In4AlAs3Sb2 (Cm)

In4AlAs3Sb2 was derived from In4GaP3Sb2 (Cm; itself made from InP by substitution) by replacing Ga by Al, then replacing P by As.

The geometry is from PBEsol (420 eV cutoff) under symmetry constraints. Values from the machine-learned potential PET-OMat-S follow a separate relaxation.

Computing times, on virtual CPUs of a shared Intel Xeon (Granite Rapids) server
Method | k-points | One run
PBEsol | 6×4×6 | 3 min on 2 CPUs
r2SCAN | 6×4×6 | 4.8 min on 1 CPU
HSEsol | 3×3×3 | 7 min on 2 CPUs
PET-OMat-S | n/a | under 1 s on 1 CPU
One run is the wall time to compute the 10-atom cell from scratch, at fixed geometry with those k-points, plus any analysis of its bands, orbitals and charges, which differs between methods.

Formation energy (eV/atom): PBEsol gives −0.160, PET-OMat-S gives −0.197
Volume per atom (Å³): PBEsol gives 29.40, PET-OMat-S gives 30.83
Bulk modulus (GPa): PET-OMat-S gives 45

It has no band gap in PBEsol.

At 0 K, PET-OMat-S finds no imaginary vibration in a supercell of 80 atoms.

The crystal is monoclinic (Cm). Its primitive cell in extended XYZ format, in Å:
10
Lattice="0 4.3642 0 -1.6794 0 5.9144 11.3858 -2.1821 0.0139" pbc="T T T"
As 2.856 2.182 5.53
As 5.782 0 3.182
As 1.779 0 2.278
Al 1.424 2.182 3.524
In 0.168 0 0.187
In 5.338 2.182 4.611
In 8.311 0 2.471
In 4.163 0 1.091
Sb -1.078 2.182 4.433
Sb 8.823 2.182 0.842

Al has 3 As at 2.46 to 2.54 and 1 Sb at 2.66 Å.